Tetragonal NbTaSi2 from first principles

This crystal was built from TiTaC2 (P4/mmm; itself made from TaC by substitution) by replacing Ti by Nb, then replacing C by Si.

GPAW relaxed the cell in PBE, with GPAW's PBE PAW data sets, plane waves to 500 eV, Gaussian smearing of 0.1 eV. That geometry also served for SCAN (VASP). A copy was also relaxed with the machine-learned potential PET-MAD-S 1.6.

Computing times, on virtual CPUs of a shared server
Method | k-points | One run
PBE (GPAW) | 10×10×7 | 46 s on 2 CPUs
SCAN (VASP) | 10×10×7 | not given
PET-MAD-S 1.6 | n/a | under 1 s on 1 CPU
One run is the wall time to compute the 4-atom cell from scratch, at fixed geometry with those k-points, plus any analysis of its bands, orbitals and charges, which differs between methods.

A machine-learned potential finds that this structure, once disturbed, distorts and gains at least 194 meV per atom. The density of states is a broadened average over interpolated bands, and can be 20% or more from the value at the Fermi level itself. The Fermi velocity is from interpolated bands, which at times puts it 10 to 20% too low.

The crystal is tetragonal (P4/mmm). Its primitive cell in extended XYZ format, in Å:
4
Lattice="3.6405 0 0 0 3.6405 0 0 0 5.1552" pbc="T T T"
Si 0 0 2.578
Si 1.82 1.82 0
Nb 1.82 1.82 2.578
Ta 0 0 0

At 0 K, PET-MAD-S 1.6 finds it unstable, with imaginary vibration at the zone centre (down to 101i cm⁻¹).

Property | Method and value
Formation energy (eV/atom) | PBE gives −0.136, PET-MAD-S 1.6 gives −0.164
Volume per atom (Å³) | PBE gives 17.08, PET-MAD-S 1.6 gives 16.71
Bulk modulus (GPa) | PBE gives 157, PET-MAD-S 1.6 gives 152
Density of states at E_F (states/eV per atom) | PBE gives 0.65, SCAN gives 0.60
Shear modulus (GPa) | PBE gives 64, PET-MAD-S 1.6 gives 57
Debye temperature from elasticity (K) | PBE gives 367, PET-MAD-S 1.6 gives 345
Mean Fermi velocity (10⁵ m/s) | PBE gives 5.6, SCAN gives 6.1

It has no band gap in PBE, and the states at the Fermi level are mainly Nb d and Ta d.